Relaxed structures from a DFT study of Sn on Te's site in MoTe2 (P63/mmc)

They can include metastable forms and reference structures, such as a clean host or a free molecule. Learned potentials proposed many of the starting structures, and made any amorphous part.

A periodic cell (Mo18SnTe35, charge -2), relaxed in r2SCAN+rVV10:
54
Lattice="10.6266 0 0 5.3133 9.2029 0 0 0 14.1809" pbc="T T T"
Te 1.766 1.026 1.765
Te 5.317 1.022 1.76
Te 8.867 1.027 1.765
Te 3.542 4.087 1.759
Te 7.092 4.085 1.758
Te 10.63 4.081 1.763
Te 5.317 7.162 1.758
Te 8.855 7.154 1.763
Te 12.401 7.157 1.759
Mo 5.314 5.109 3.545
Mo 3.541 2.036 3.557
Mo 7.084 2.035 3.555
Mo 10.625 2.041 3.575
Mo 8.857 5.101 3.556
Mo 12.395 5.106 3.556
Mo 7.08 8.179 3.557
Mo 10.626 8.175 3.556
Mo 14.166 8.177 3.554
Te 3.553 4.091 5.348
Te 7.082 4.088 5.348
Te 5.313 7.152 5.349
Te 8.86 7.156 5.349
Te 1.772 1.025 5.376
Te 5.318 1.017 5.355
Te 8.86 1.022 5.379
Te 10.633 4.084 5.374
Te 12.401 7.158 5.353
Sn 10.623 2.038 8.657
Te 3.512 2.042 8.829
Te 7.116 2.045 8.829
Te 5.311 5.108 8.828
Te 8.86 5.084 8.841
Te 12.382 5.081 8.834
Te 7.064 8.195 8.843
Te 10.625 8.176 8.845
Te 14.186 8.2 8.831
Mo 1.775 1.024 10.641
Mo 5.321 1.035 10.619
Mo 8.87 1.029 10.64
Mo 3.559 4.095 10.617
Mo 7.072 4.097 10.621
Mo 10.627 4.091 10.641
Mo 5.314 7.141 10.623
Mo 8.852 7.154 10.626
Mo 12.412 7.156 10.621
Te 3.544 2.044 12.409
Te 7.083 2.045 12.413
Te 10.63 2.044 12.401
Te 5.307 5.103 12.422
Te 8.844 5.106 12.412
Te 12.403 5.107 12.408
Te 7.076 8.172 12.409
Te 10.628 8.178 12.4
Te 14.171 8.173 12.415

A periodic cell (Mo18SnTe35), relaxed in r2SCAN+rVV10:
54
Lattice="10.6266 0 0 5.3133 9.2029 0 0 0 14.1809" pbc="T T T"
Te 1.774 1.022 1.774
Te 5.315 1.023 1.781
Te 8.856 1.023 1.778
Te 3.544 4.091 1.788
Te 7.082 4.092 1.787
Te 10.628 4.093 1.776
Te 5.313 7.155 1.785
Te 8.858 7.159 1.785
Te 12.398 7.159 1.783
Mo 3.538 2.037 3.583
Mo 7.084 2.039 3.583
Mo 10.627 2.044 3.563
Mo 5.31 5.109 3.586
Mo 8.856 5.103 3.582
Mo 12.39 5.108 3.583
Mo 7.078 8.181 3.581
Mo 10.626 8.179 3.577
Mo 14.167 8.18 3.583
Te 1.756 1.031 5.374
Te 5.315 1.018 5.373
Te 8.877 1.033 5.374
Te 3.543 4.089 5.374
Te 7.086 4.088 5.375
Te 10.627 4.073 5.378
Te 5.315 7.157 5.375
Te 8.862 7.159 5.368
Te 12.395 7.16 5.372
Te 3.554 2.048 8.736
Te 7.069 2.038 8.734
Te 8.837 5.128 8.733
Te 12.409 5.121 8.736
Te 7.092 8.159 8.731
Te 14.155 8.169 8.732
Te 5.321 5.119 8.934
Te 10.621 8.176 8.946
Sn 10.634 2.05 9.159
Mo 2.02 0.873 10.597
Mo 8.62 0.886 10.592
Mo 5.315 1.189 10.604
Mo 3.419 4.018 10.595
Mo 7.227 4.004 10.597
Mo 10.623 4.382 10.595
Mo 8.712 7.075 10.608
Mo 12.542 7.076 10.604
Mo 5.312 7.33 10.596
Te 10.63 2.047 12.092
Te 5.317 5.114 12.267
Te 10.624 8.177 12.272
Te 7.069 2.042 12.473
Te 3.559 2.052 12.469
Te 8.837 5.129 12.473
Te 12.415 5.123 12.469
Te 7.092 8.153 12.475
Te 14.158 8.164 12.473

A periodic cell (Mo18SnTe35, charge +2), relaxed in r2SCAN+rVV10:
54
Lattice="10.6266 0 0 5.3133 9.2029 0 0 0 14.1809" pbc="T T T"
Te 1.78 1.018 1.801
Te 5.316 1.026 1.811
Te 8.851 1.02 1.804
Te 3.538 4.088 1.814
Te 7.079 4.086 1.812
Te 10.627 4.097 1.801
Te 5.308 7.156 1.812
Te 8.854 7.159 1.814
Te 12.402 7.159 1.813
Mo 3.539 2.037 3.62
Mo 7.086 2.037 3.621
Mo 10.628 2.041 3.594
Mo 5.307 5.105 3.618
Mo 8.852 5.101 3.612
Mo 12.39 5.106 3.619
Mo 7.075 8.178 3.614
Mo 10.627 8.178 3.613
Mo 14.168 8.183 3.621
Te 1.754 1.031 5.392
Te 5.319 1.021 5.397
Te 8.888 1.038 5.4
Te 3.545 4.09 5.392
Te 7.088 4.089 5.393
Te 10.626 4.066 5.392
Te 5.317 7.156 5.393
Te 8.861 7.156 5.388
Te 12.402 7.159 5.394
Sn 10.636 2.052 8.456
Te 8.846 5.112 8.72
Te 7.076 8.167 8.717
Te 3.48 2.012 8.783
Te 7.141 2.068 8.796
Te 5.31 5.113 8.789
Te 12.345 5.079 8.778
Te 10.624 8.178 8.76
Te 14.214 8.205 8.787
Mo 5.322 1.026 10.543
Mo 3.519 4.08 10.543
Mo 8.842 7.152 10.547
Mo 12.405 7.164 10.546
Mo 1.672 0.941 10.558
Mo 9.012 1.091 10.554
Mo 7.139 4.134 10.554
Mo 10.524 4.053 10.556
Mo 5.37 7.191 10.556
Te 3.51 2.017 12.327
Te 7.121 2.044 12.321
Te 5.31 5.108 12.345
Te 12.361 5.097 12.333
Te 10.634 8.185 12.343
Te 14.182 8.204 12.33
Te 10.639 2.05 12.422
Te 8.858 5.125 12.398
Te 7.1 8.169 12.399

A periodic cell (Mo18SnTe35, charge +2, net moment 2 μB), relaxed in r2SCAN+rVV10:
54
Lattice="10.6266 0 0 5.3133 9.2029 0 0 0 14.1809" pbc="T T T"
Te 1.783 1.017 1.825
Te 5.317 1.023 1.835
Te 8.853 1.02 1.832
Te 3.542 4.086 1.837
Te 7.082 4.086 1.835
Te 10.63 4.099 1.827
Te 5.312 7.154 1.835
Te 8.854 7.155 1.835
Te 12.403 7.158 1.835
Mo 3.539 2.037 3.644
Mo 7.085 2.038 3.644
Mo 10.63 2.042 3.617
Mo 5.31 5.105 3.643
Mo 8.853 5.1 3.638
Mo 12.395 5.105 3.643
Mo 7.076 8.177 3.638
Mo 10.626 8.174 3.636
Mo 14.168 8.178 3.643
Te 1.753 1.033 5.416
Te 5.321 1.018 5.42
Te 8.887 1.036 5.417
Te 3.548 4.088 5.42
Te 7.091 4.088 5.421
Te 10.63 4.063 5.416
Te 5.319 7.157 5.42
Te 8.86 7.156 5.414
Te 12.404 7.158 5.42
Sn 10.618 2.036 8.47
Te 3.509 2.036 8.76
Te 7.107 2.039 8.759
Te 5.312 5.11 8.791
Te 8.864 5.091 8.755
Te 12.376 5.085 8.758
Te 7.072 8.197 8.756
Te 10.617 8.169 8.769
Te 14.178 8.197 8.76
Mo 5.316 1.032 10.541
Mo 8.919 1.056 10.548
Mo 3.51 4.071 10.55
Mo 7.127 4.075 10.547
Mo 12.41 7.15 10.544
Mo 5.322 7.199 10.547
Mo 1.727 1.041 10.566
Mo 10.623 4.048 10.567
Mo 8.846 7.151 10.552
Te 5.318 5.112 12.328
Te 10.627 8.175 12.336
Te 3.535 2.028 12.358
Te 7.099 2.028 12.35
Te 10.625 2.042 12.389
Te 8.867 5.109 12.373
Te 12.383 5.106 12.364
Te 7.09 8.187 12.371
Te 14.165 8.193 12.35

A periodic cell (Mo18SnTe35, charge -1, net moment 1 μB), relaxed in r2SCAN+rVV10:
54
Lattice="10.6266 0 0 5.3133 9.2029 0 0 0 14.1809" pbc="T T T"
Te 1.775 1.021 1.776
Te 5.316 1.022 1.781
Te 8.859 1.021 1.778
Te 3.543 4.087 1.783
Te 7.087 4.087 1.783
Te 10.629 4.09 1.776
Te 5.315 7.156 1.782
Te 8.858 7.156 1.782
Te 12.401 7.157 1.781
Mo 3.54 2.036 3.582
Mo 7.087 2.037 3.582
Mo 10.628 2.041 3.573
Mo 5.312 5.107 3.581
Mo 8.857 5.103 3.58
Mo 12.393 5.106 3.581
Mo 7.081 8.178 3.58
Mo 10.627 8.176 3.579
Mo 14.168 8.178 3.581
Te 1.763 1.025 5.383
Te 5.317 1.019 5.377
Te 8.873 1.028 5.383
Te 3.544 4.087 5.375
Te 7.087 4.087 5.375
Te 10.629 4.076 5.383
Te 5.316 7.156 5.375
Te 8.859 7.156 5.372
Te 12.4 7.157 5.375
Te 3.53 2.042 8.796
Te 7.092 2.043 8.794
Sn 10.629 2.043 8.793
Te 5.313 5.11 8.809
Te 8.851 5.104 8.802
Te 12.392 5.099 8.798
Te 7.079 8.176 8.8
Te 10.624 8.175 8.829
Te 14.173 8.184 8.798
Mo 1.821 0.991 10.606
Mo 5.319 1.045 10.597
Mo 8.822 1.004 10.603
Mo 3.546 4.09 10.59
Mo 7.085 4.087 10.594
Mo 10.626 4.146 10.607
Mo 8.839 7.147 10.604
Mo 12.421 7.148 10.599
Mo 5.315 7.158 10.594
Te 10.63 2.044 12.324
Te 3.55 2.048 12.401
Te 7.078 2.047 12.407
Te 5.309 5.106 12.388
Te 8.841 5.111 12.405
Te 12.409 5.112 12.402
Te 7.08 8.163 12.405
Te 10.627 8.177 12.376
Te 14.171 8.169 12.403

A periodic cell (Mo18SnTe35, charge +1, net moment 1 μB), relaxed in r2SCAN+rVV10:
54
Lattice="10.6266 0 0 5.3133 9.2029 0 0 0 14.1809" pbc="T T T"
Te 1.774 1.022 1.797
Te 5.316 1.022 1.803
Te 8.857 1.023 1.802
Te 3.546 4.092 1.808
Te 7.084 4.092 1.806
Te 10.629 4.091 1.798
Te 5.315 7.158 1.804
Te 8.859 7.159 1.807
Te 12.399 7.159 1.805
Mo 3.539 2.037 3.603
Mo 7.082 2.041 3.607
Mo 10.628 2.042 3.589
Mo 5.313 5.111 3.604
Mo 8.857 5.105 3.605
Mo 12.391 5.109 3.603
Mo 7.08 8.179 3.605
Mo 10.628 8.178 3.601
Mo 14.169 8.177 3.606
Te 1.761 1.03 5.391
Te 5.315 1.017 5.39
Te 8.873 1.031 5.39
Te 3.547 4.092 5.386
Te 7.087 4.092 5.391
Te 10.63 4.076 5.394
Te 5.317 7.155 5.392
Te 8.864 7.161 5.388
Te 12.396 7.16 5.391
Te 7.063 2.039 8.722
Te 3.546 2.059 8.718
Te 8.846 5.12 8.726
Te 12.418 5.106 8.717
Te 7.091 8.168 8.728
Te 14.155 8.165 8.722
Te 5.319 5.116 8.954
Te 10.629 8.178 8.955
Sn 10.595 2.015 9.126
Mo 2.036 0.893 10.589
Mo 8.606 0.882 10.586
Mo 5.306 1.202 10.591
Mo 3.397 4.003 10.599
Mo 7.243 3.991 10.591
Mo 10.647 4.387 10.586
Mo 8.709 7.071 10.597
Mo 12.551 7.06 10.593
Mo 5.31 7.348 10.589
Te 10.628 2.047 12.069
Te 5.32 5.116 12.25
Te 10.628 8.176 12.253
Te 7.06 2.039 12.478
Te 3.562 2.054 12.486
Te 8.848 5.13 12.469
Te 12.417 5.123 12.485
Te 7.1 8.163 12.469
Te 14.151 8.161 12.474

A periodic cell (Mo18SnTe35, charge +1, net moment 3 μB), relaxed in r2SCAN+rVV10:
54
Lattice="10.6266 0 0 5.3133 9.2029 0 0 0 14.1809" pbc="T T T"
Te 1.776 1.021 1.759
Te 5.315 1.022 1.764
Te 8.855 1.022 1.761
Te 3.544 4.089 1.765
Te 7.084 4.089 1.763
Te 10.629 4.093 1.76
Te 5.313 7.156 1.762
Te 8.857 7.158 1.764
Te 12.4 7.159 1.763
Mo 3.539 2.039 3.566
Mo 7.083 2.041 3.564
Mo 10.627 2.041 3.552
Mo 5.311 5.108 3.563
Mo 8.853 5.104 3.561
Mo 12.396 5.108 3.563
Mo 7.078 8.177 3.561
Mo 10.625 8.176 3.562
Mo 14.167 8.177 3.563
Te 8.871 1.03 5.35
Te 10.629 4.075 5.349
Te 1.762 1.027 5.351
Te 5.317 1.022 5.354
Te 3.545 4.09 5.353
Te 7.087 4.09 5.352
Te 5.315 7.157 5.352
Te 8.857 7.157 5.351
Te 12.4 7.159 5.353
Sn 10.62 2.039 8.543
Te 3.508 2.038 8.803
Te 7.113 2.041 8.801
Te 5.316 5.112 8.829
Te 8.867 5.093 8.797
Te 12.376 5.086 8.803
Te 7.074 8.198 8.797
Te 10.619 8.172 8.812
Te 14.182 8.201 8.801
Mo 1.735 1.035 10.625
Mo 5.316 1.035 10.59
Mo 8.912 1.052 10.611
Mo 3.513 4.074 10.595
Mo 7.126 4.076 10.593
Mo 10.621 4.059 10.627
Mo 5.322 7.199 10.593
Mo 8.844 7.151 10.6
Mo 12.411 7.153 10.592
Te 3.541 2.036 12.403
Te 7.092 2.033 12.398
Te 10.626 2.044 12.435
Te 5.319 5.113 12.368
Te 8.86 5.114 12.418
Te 12.391 5.114 12.408
Te 7.088 8.182 12.415
Te 10.626 8.178 12.376
Te 14.165 8.187 12.4

A periodic cell (Mo18SnTe35), relaxed in r2SCAN+rVV10 with forces of up to 0.17 eV/Å left:
54
Lattice="10.6266 0 0 5.3133 9.2029 0 0 0 14.1809" pbc="T T T"
Te 1.782 1.013 1.764
Te 5.317 1.017 1.775
Te 8.858 1.013 1.768
Te 3.544 4.081 1.778
Te 7.088 4.08 1.777
Te 10.631 4.085 1.764
Te 5.316 7.148 1.776
Te 8.859 7.15 1.778
Te 12.401 7.151 1.777
Mo 3.54 2.03 3.58
Mo 7.091 2.028 3.579
Mo 10.632 2.035 3.554
Mo 5.313 5.098 3.58
Mo 8.862 5.092 3.576
Mo 12.391 5.098 3.58
Mo 7.081 8.173 3.576
Mo 10.629 8.172 3.576
Mo 14.171 8.172 3.579
Te 1.757 1.023 5.369
Te 5.318 1.016 5.369
Te 8.888 1.026 5.37
Te 3.544 4.082 5.369
Te 7.091 4.08 5.366
Te 10.63 4.056 5.375
Te 8.863 7.148 5.364
Te 5.32 7.15 5.369
Te 12.401 7.152 5.37
Te 3.567 2.063 8.773
Te 7.09 2.057 8.772
Te 5.335 5.13 8.837
Te 8.854 5.143 8.773
Te 12.422 5.131 8.773
Te 7.108 8.175 8.769
Te 14.179 8.187 8.77
Te 10.637 8.189 8.852
Sn 10.653 2.067 8.963
Mo 1.909 0.963 10.586
Mo 8.766 0.979 10.578
Mo 5.334 1.094 10.593
Mo 3.534 4.09 10.584
Mo 7.138 4.082 10.587
Mo 10.64 4.249 10.585
Mo 8.826 7.147 10.603
Mo 12.466 7.146 10.595
Mo 5.33 7.22 10.585
Te 10.642 2.059 12.23
Te 3.572 2.066 12.418
Te 7.088 2.061 12.422
Te 5.33 5.125 12.356
Te 8.856 5.133 12.424
Te 12.429 5.131 12.418
Te 7.099 8.173 12.425
Te 10.641 8.191 12.353
Te 14.181 8.182 12.419

A periodic cell (Mo38SnTe75, charge +2), relaxed in r2SCAN+rVV10:
114
Lattice="-12.3977 -9.2029 0 -14.1688 6.1353 0 -7.0844 0 -14.1809" pbc="T T T"
Te -17.709 -8.18 -12.426
Te -26.57 -5.115 -12.444
Te -23.024 -5.12 -12.428
Te -19.483 -5.109 -12.424
Te -15.943 -5.112 -12.42
Te -21.252 -2.055 -12.439
Te -17.704 -2.055 -12.434
Te -28.348 -2.038 -12.437
Te -24.799 -2.047 -12.45
Te -14.163 -2.048 -12.429
Te -10.619 -2.038 -12.422
Te -26.569 1.03 -12.436
Te -23.026 1.026 -12.446
Te -19.48 1.018 -12.448
Te -15.933 1.018 -12.443
Te -12.389 1.022 -12.423
Te -8.858 1.024 -12.422
Te -21.254 4.096 -12.425
Te -17.717 4.089 -12.439
Mo -23.027 -1.022 -10.652
Mo -19.481 -7.158 -10.631
Mo -15.942 -7.159 -10.619
Mo -28.337 -4.093 -10.648
Mo -24.8 -4.089 -10.646
Mo -21.258 -4.092 -10.623
Mo -17.715 -4.091 -10.616
Mo -14.167 -4.09 -10.626
Mo -26.566 -1.025 -10.648
Mo -19.479 -1.022 -10.646
Mo -15.938 -1.023 -10.636
Mo -12.398 -1.024 -10.625
Mo -8.85 -1.017 -10.614
Mo -24.791 2.043 -10.636
Mo -21.249 2.038 -10.643
Mo -17.707 2.04 -10.65
Mo -14.17 2.046 -10.639
Mo -10.623 2.047 -10.614
Mo -19.478 5.11 -10.625
Te -24.793 -2.041 -8.854
Te -21.257 -2.029 -8.854
Te -19.472 1.021 -8.852
Te -17.725 -8.176 -8.837
Te -23.041 -5.099 -8.84
Te -19.489 -5.127 -8.835
Te -15.935 -5.112 -8.834
Te -12.389 -5.122 -8.847
Te -28.326 -2.053 -8.847
Te -10.626 -2.052 -8.837
Te -17.713 -2.036 -8.843
Te -14.172 -2.044 -8.836
Te -23.018 1.017 -8.85
Te -15.941 1.024 -8.847
Te -12.407 1.024 -8.836
Te -8.836 1.036 -8.83
Te -21.243 4.074 -8.845
Te -17.695 4.078 -8.849
Te -14.17 4.094 -8.849
Sn -19.434 -7.14 -5.669
Te -5.308 -1.066 -5.458
Te -15.993 -7.217 -5.403
Te -12.415 -7.171 -5.404
Te -24.805 -4.089 -5.383
Te -21.292 -4.076 -5.448
Te -17.776 -4.118 -5.413
Te -14.187 -4.108 -5.415
Te -10.633 -4.096 -5.408
Te -23.043 -1.018 -5.394
Te -19.505 -1.022 -5.404
Te -15.955 -1.03 -5.409
Te -12.404 -1.024 -5.411
Te -8.807 -0.998 -5.405
Te -21.256 2.048 -5.386
Te -17.713 2.029 -5.394
Te -14.171 2.042 -5.406
Te -10.579 2.068 -5.384
Te -15.946 5.091 -5.391
Mo -14.18 -8.202 -3.608
Mo -19.602 -5.154 -3.641
Mo -22.986 -5.087 -3.607
Mo -15.984 -5.142 -3.648
Mo -12.418 -5.12 -3.617
Mo -8.869 -5.108 -3.604
Mo -21.27 -2.059 -3.607
Mo -17.734 -2.052 -3.624
Mo -14.182 -2.057 -3.627
Mo -24.81 -2.034 -3.595
Mo -10.613 -2.04 -3.63
Mo -7.041 -2.005 -3.611
Mo -5.419 0.92 -3.634
Mo -19.481 1.014 -3.6
Mo -15.934 1.012 -3.604
Mo -12.392 1.026 -3.62
Mo -8.753 1.057 -3.613
Mo -17.735 4.08 -3.6
Mo -14.174 4.07 -3.597
Te -17.759 -4.122 -1.854
Te -15.994 -7.189 -1.849
Te -12.424 -7.157 -1.807
Te -24.793 -4.093 -1.809
Te -21.253 -4.086 -1.782
Te -14.215 -4.112 -1.838
Te -10.649 -4.083 -1.818
Te -7.085 -4.076 -1.813
Te -15.951 -1.05 -1.82
Te -23.033 -1.015 -1.803
Te -19.488 -1.034 -1.81
Te -12.399 -1.03 -1.834
Te -8.856 -1 -1.829
Te -5.308 -1.027 -1.77
Te -17.708 2.026 -1.803
Te -14.162 2.025 -1.802
Te -10.597 2.032 -1.836
Te -7.083 2.043 -1.797
Te -15.947 5.1 -1.805

A periodic cell (Mo38SnTe75, charge +1, net moment 3 μB), relaxed in r2SCAN+rVV10:
114
Lattice="-12.3977 -9.2029 0 -14.1688 6.1353 0 -7.0844 0 -14.1809" pbc="T T T"
Te -17.71 -8.183 -12.433
Te -26.57 -5.113 -12.434
Te -23.026 -5.113 -12.429
Te -19.484 -5.111 -12.432
Te -15.94 -5.113 -12.431
Te -28.341 -2.043 -12.433
Te -24.798 -2.045 -12.436
Te -21.255 -2.049 -12.434
Te -17.71 -2.049 -12.434
Te -14.167 -2.047 -12.432
Te -10.624 -2.045 -12.43
Te -26.568 1.024 -12.436
Te -23.025 1.021 -12.436
Te -19.484 1.019 -12.437
Te -15.94 1.021 -12.433
Te -12.396 1.023 -12.429
Te -8.859 1.021 -12.43
Te -21.255 4.089 -12.431
Te -17.715 4.087 -12.433
Mo -19.481 -7.158 -10.637
Mo -15.94 -7.156 -10.629
Mo -28.339 -4.089 -10.636
Mo -24.798 -4.089 -10.635
Mo -21.254 -4.092 -10.628
Mo -17.71 -4.092 -10.628
Mo -14.166 -4.09 -10.631
Mo -26.567 -1.021 -10.636
Mo -23.024 -1.023 -10.636
Mo -19.481 -1.025 -10.636
Mo -15.938 -1.024 -10.634
Mo -12.396 -1.023 -10.631
Mo -8.852 -1.021 -10.626
Mo -24.793 2.044 -10.635
Mo -21.252 2.042 -10.634
Mo -17.711 2.043 -10.636
Mo -14.168 2.046 -10.633
Mo -10.625 2.047 -10.625
Mo -19.483 5.113 -10.629
Te -17.72 -8.176 -8.839
Te -23.031 -5.109 -8.834
Te -19.484 -5.125 -8.839
Te -15.936 -5.112 -8.835
Te -12.395 -5.114 -8.837
Te -28.336 -2.047 -8.838
Te -24.797 -2.044 -8.839
Te -21.255 -2.042 -8.838
Te -17.712 -2.044 -8.837
Te -14.169 -2.046 -8.835
Te -10.628 -2.048 -8.836
Te -23.024 1.02 -8.837
Te -19.48 1.019 -8.837
Te -15.941 1.021 -8.838
Te -12.401 1.02 -8.835
Te -8.845 1.029 -8.836
Te -21.252 4.084 -8.836
Te -17.709 4.086 -8.838
Te -14.172 4.09 -8.837
Sn -19.49 -7.165 -5.638
Te -15.971 -7.165 -5.387
Te -12.4 -7.162 -5.387
Te -24.782 -4.097 -5.376
Te -21.237 -4.119 -5.382
Te -17.732 -4.117 -5.383
Te -14.183 -4.101 -5.379
Te -10.629 -4.088 -5.387
Te -23.021 -1.023 -5.386
Te -19.484 -1.019 -5.381
Te -15.948 -1.025 -5.387
Te -12.403 -1.027 -5.386
Te -8.843 -0.994 -5.387
Te -5.327 -0.994 -5.387
Te -14.165 2.044 -5.39
Te -10.596 2.041 -5.386
Te -21.253 2.061 -5.377
Te -17.712 2.053 -5.386
Te -15.937 5.113 -5.381
Mo -14.177 -8.175 -3.585
Mo -19.486 -5.159 -3.561
Mo -22.996 -5.133 -3.587
Mo -15.973 -5.134 -3.589
Mo -12.401 -5.119 -3.59
Mo -8.86 -5.109 -3.588
Mo -21.253 -2.059 -3.588
Mo -17.715 -2.057 -3.586
Mo -24.792 -2.043 -3.587
Mo -14.181 -2.047 -3.591
Mo -10.622 -2.04 -3.589
Mo -7.086 -2.007 -3.589
Mo -19.479 1.032 -3.588
Mo -15.941 1.023 -3.589
Mo -12.391 1.022 -3.588
Mo -8.814 1.047 -3.567
Mo -5.351 1.042 -3.563
Mo -17.722 4.099 -3.587
Mo -14.164 4.08 -3.587
Te -15.946 -7.168 -1.771
Te -12.396 -7.16 -1.786
Te -24.782 -4.097 -1.795
Te -21.243 -4.092 -1.776
Te -17.723 -4.091 -1.774
Te -14.184 -4.098 -1.798
Te -10.631 -4.089 -1.789
Te -7.085 -4.073 -1.794
Te -23.02 -1.019 -1.789
Te -19.483 -1.02 -1.793
Te -15.943 -1.022 -1.787
Te -12.401 -1.027 -1.794
Te -8.863 -1.012 -1.777
Te -5.309 -1.012 -1.774
Te -17.709 2.049 -1.786
Te -14.166 2.041 -1.786
Te -10.619 2.032 -1.775
Te -15.937 5.113 -1.793
Te -7.083 2.043 -1.748

A periodic cell (Mo38SnTe75, charge -2), relaxed in r2SCAN+rVV10:
114
Lattice="-12.3977 -9.2029 0 -14.1688 6.1353 0 -7.0844 0 -14.1809" pbc="T T T"
Te -17.718 -8.177 -12.411
Te -26.568 -5.114 -12.423
Te -23.021 -5.114 -12.416
Te -19.482 -5.12 -12.41
Te -15.942 -5.114 -12.415
Te -17.712 -2.05 -12.418
Te -28.341 -2.044 -12.419
Te -24.796 -2.045 -12.423
Te -21.252 -2.049 -12.418
Te -14.167 -2.047 -12.42
Te -10.623 -2.042 -12.418
Te -26.567 1.023 -12.422
Te -23.025 1.023 -12.423
Te -19.482 1.021 -12.422
Te -15.94 1.021 -12.423
Te -12.393 1.023 -12.419
Te -8.849 1.026 -12.411
Te -21.254 4.093 -12.416
Te -17.715 4.091 -12.419
Mo -19.483 -7.158 -10.603
Mo -15.942 -7.158 -10.62
Mo -28.339 -4.091 -10.625
Mo -24.798 -4.09 -10.627
Mo -21.253 -4.092 -10.619
Mo -17.713 -4.093 -10.618
Mo -14.167 -4.09 -10.623
Mo -26.567 -1.023 -10.625
Mo -23.025 -1.023 -10.625
Mo -19.482 -1.024 -10.622
Mo -15.94 -1.024 -10.624
Mo -12.397 -1.023 -10.622
Mo -8.855 -1.021 -10.619
Mo -24.795 2.045 -10.624
Mo -21.253 2.042 -10.626
Mo -17.712 2.044 -10.625
Mo -14.169 2.044 -10.626
Mo -10.625 2.045 -10.62
Mo -19.483 5.114 -10.62
Te -17.712 -8.18 -8.806
Te -23.029 -5.111 -8.824
Te -19.483 -5.116 -8.803
Te -15.937 -5.112 -8.822
Te -12.397 -5.112 -8.827
Te -28.339 -2.046 -8.827
Te -24.796 -2.046 -8.83
Te -21.254 -2.045 -8.825
Te -17.711 -2.046 -8.825
Te -14.168 -2.046 -8.826
Te -10.626 -2.045 -8.824
Te -23.023 1.021 -8.828
Te -19.482 1.022 -8.827
Te -15.94 1.022 -8.829
Te -12.398 1.022 -8.825
Te -8.855 1.023 -8.806
Te -21.253 4.086 -8.825
Te -17.711 4.09 -8.826
Te -14.17 4.09 -8.83
Sn -19.484 -7.159 -5.504
Te -12.411 -7.152 -5.35
Te -10.617 -4.084 -5.351
Te -23.027 -1.036 -5.35
Te -15.937 -1.028 -5.35
Te -15.984 -7.154 -5.341
Te -24.805 -4.088 -5.348
Te -21.238 -4.129 -5.34
Te -17.73 -4.127 -5.341
Te -14.165 -4.083 -5.349
Te -19.483 -1.043 -5.344
Te -12.381 -1.012 -5.343
Te -8.832 -0.988 -5.34
Te -5.337 -0.991 -5.339
Te -21.254 2.037 -5.348
Te -17.719 2.045 -5.35
Te -10.587 2.048 -5.339
Te -14.165 2.051 -5.349
Te -15.959 5.121 -5.343
Mo -14.177 -8.17 -3.551
Mo -23.041 -5.105 -3.552
Mo -15.927 -5.104 -3.553
Mo -12.392 -5.106 -3.557
Mo -8.855 -5.122 -3.556
Mo -21.262 -2.054 -3.551
Mo -17.703 -2.052 -3.552
Mo -7.085 -2.062 -3.551
Mo -24.806 -2.042 -3.556
Mo -14.159 -2.039 -3.555
Mo -10.616 -2.047 -3.551
Mo -19.484 1.011 -3.555
Mo -15.941 1.023 -3.559
Mo -12.396 1.032 -3.551
Mo -17.722 4.086 -3.551
Mo -14.18 4.097 -3.554
Mo -19.483 -5.115 -3.52
Mo -8.854 1.024 -3.518
Mo -5.317 1.024 -3.519
Te -12.404 -7.151 -1.761
Te -24.809 -4.085 -1.756
Te -17.699 -4.091 -1.75
Te -14.16 -4.082 -1.758
Te -10.621 -4.092 -1.759
Te -7.084 -4.104 -1.757
Te -23.031 -1.03 -1.76
Te -19.482 -1.037 -1.763
Te -15.934 -1.021 -1.763
Te -12.387 -1.015 -1.761
Te -17.714 2.039 -1.762
Te -14.174 2.05 -1.762
Te -7.085 2.046 -1.753
Te -15.955 5.119 -1.761
Te -15.938 -7.144 -1.749
Te -21.267 -4.093 -1.75
Te -8.849 -1.032 -1.748
Te -5.322 -1.033 -1.749
Te -10.635 2.057 -1.749
